Relaxed structures: ScMnCo2C

One point defect at a time was put into ScMnCo2C: C vacancy; Sc vacancy; Co vacancy. The perfect cell has 30 atoms. Its lattice was held, and the atoms relaxed.

ScMnCo2C (started in P2/m), spin-polarized, relaxed in r2SCAN (doubtful):
{"group": "P4/mmm", "cell": {"a": 3.872, "c": 3.829}, "sites": [["C", "1d", 0.5, 0.5, 0.5], ["Co", "2e", 0, 0.5, 0.5], ["Mn", "1c", 0.5, 0.5, 0], ["Sc", "1a", 0, 0, 0]]}

A neutral C vacancy in ScMnCo2C (P2/m), 30-atom cell, spin-polarized, relaxed in PBEsol:
{"group": "C2/m", "cell": {"a": 10.738, "b": 7.561, "c": 8.508, "beta": 108.85}, "sites": [["C", "2a", 0, 0, 0], ["C", "4i", 0.1607, 0.5, 0.6776], ["C", "4i", 0.1715, 0, 0.6662], ["Co", "2c", 0, 0, 0.5], ["Co", "2d", 0, 0.5, 0.5], ["Co", "4g", 0, 0.2512, 0], ["Co", "4i", 0.1653, 0.5, 0.1641], ["Co", "4i", 0.1685, 0, 0.1666], ["Co", "8j", 0.1642, 0.2509, 0.6651], ["Mn", "4i", 0.0729, 0.5, 0.8517], ["Mn", "4i", 0.082, 0, 0.8305], ["Mn", "4i", 0.2482, 0.5, 0.5056], ["Sc", "4e", 0.25, 0.25, 0], ["Sc", "8j", 0.0859, 0.2504, 0.332]]}

A neutral C vacancy in ScMnCo2C (P2/m), 30-atom cell, spin-polarized, relaxed in r2SCAN (doubtful):
{"group": "C2/m", "cell": {"a": 10.891, "b": 7.743, "c": 8.582, "beta": 107.87}, "sites": [["C", "2a", 0, 0, 0], ["C", "4i", 0.1522, 0.5, 0.695], ["C", "4i", 0.1696, 0, 0.6538], ["Co", "2c", 0, 0, 0.5], ["Co", "2d", 0, 0.5, 0.5], ["Co", "4g", 0, 0.244, 0], ["Co", "4i", 0.1674, 0, 0.1692], ["Co", "4i", 0.174, 0.5, 0.1707], ["Co", "8j", 0.1651, 0.252, 0.6641], ["Mn", "4i", 0.0638, 0.5, 0.8743], ["Mn", "4i", 0.0814, 0, 0.8246], ["Mn", "4i", 0.2453, 0.5, 0.5192], ["Sc", "4e", 0.25, 0.25, 0], ["Sc", "8j", 0.0844, 0.2538, 0.3307]]}

A neutral Sc vacancy in ScMnCo2C (P2/m), 30-atom cell, spin-polarized, relaxed in PBEsol:
{"group": "C2/m", "cell": {"a": 10.738, "b": 7.561, "c": 8.508, "beta": 108.85}, "sites": [["C", "4e", 0.25, 0.25, 0], ["C", "8j", 0.082, 0.2483, 0.3315], ["Co", "4f", 0.25, 0.25, 0.5], ["Co", "4i", 0.0801, 0, 0.3383], ["Co", "4i", 0.0805, 0.5, 0.3317], ["Co", "4i", 0.2472, 0.5, 0.001], ["Co", "8j", 0.0862, 0.2494, 0.8312], ["Mn", "4h", 0, 0.2499, 0.5], ["Mn", "8j", 0.1538, 0.2297, 0.1539], ["Sc", "2b", 0, 0.5, 0], ["Sc", "4i", 0.1672, 0.5, 0.6657], ["Sc", "4i", 0.173, 0, 0.6699]]}

A neutral Sc vacancy in ScMnCo2C (P2/m), 30-atom cell, spin-polarized, relaxed in r2SCAN (doubtful):
{"group": "C2/m", "cell": {"a": 10.891, "b": 7.743, "c": 8.582, "beta": 107.87}, "sites": [["C", "4e", 0.25, 0.25, 0], ["C", "8j", 0.0849, 0.2543, 0.324], ["Co", "4f", 0.25, 0.25, 0.5], ["Co", "4i", 0.0634, 0.5, 0.3589], ["Co", "4i", 0.0698, 0, 0.3488], ["Co", "4i", 0.2395, 0.5, 0.0065], ["Co", "8j", 0.0925, 0.249, 0.8206], ["Mn", "4h", 0, 0.241, 0.5], ["Mn", "8j", 0.1219, 0.1908, 0.1202], ["Sc", "2b", 0, 0.5, 0], ["Sc", "4i", 0.1825, 0.5, 0.6724], ["Sc", "4i", 0.1981, 0, 0.6818]]}

A neutral Co vacancy in ScMnCo2C (P2/m), 30-atom cell, spin-polarized, relaxed in PBEsol:
{"group": "C2/m", "cell": {"a": 10.738, "b": 7.561, "c": 8.508, "beta": 108.85}, "sites": [["C", "2c", 0, 0, 0.5], ["C", "2d", 0, 0.5, 0.5], ["C", "4i", 0.1531, 0, 0.1534], ["C", "4i", 0.1676, 0.5, 0.1652], ["Co", "2b", 0, 0.5, 0], ["Co", "4h", 0, 0.2497, 0.5], ["Co", "4i", 0.1637, 0, 0.6706], ["Co", "4i", 0.1642, 0.5, 0.6733], ["Co", "8j", 0.1779, 0.2485, 0.1708], ["Mn", "4i", 0.083, 0.5, 0.3302], ["Mn", "4i", 0.0946, 0, 0.3426], ["Mn", "4i", 0.2386, 0.5, 0.9872], ["Sc", "4f", 0.25, 0.25, 0.5], ["Sc", "8j", 0.0731, 0.2314, 0.8412]]}

A neutral Co vacancy in ScMnCo2C (P2/m), 30-atom cell, spin-polarized, relaxed in r2SCAN (doubtful):
{"group": "C2/m", "cell": {"a": 10.891, "b": 7.743, "c": 8.582, "beta": 107.87}, "sites": [["C", "2c", 0, 0, 0.5], ["C", "2d", 0, 0.5, 0.5], ["C", "4i", 0.1549, 0, 0.1564], ["C", "4i", 0.1677, 0.5, 0.164], ["Co", "2b", 0, 0.5, 0], ["Co", "4h", 0, 0.2495, 0.5], ["Co", "4i", 0.1618, 0, 0.6764], ["Co", "4i", 0.1624, 0.5, 0.6725], ["Co", "8j", 0.1768, 0.2488, 0.1677], ["Mn", "4i", 0.0844, 0.5, 0.3333], ["Mn", "4i", 0.096, 0, 0.3454], ["Mn", "4i", 0.2405, 0.5, 0.9857], ["Sc", "4f", 0.25, 0.25, 0.5], ["Sc", "8j", 0.0732, 0.2339, 0.8427]]}
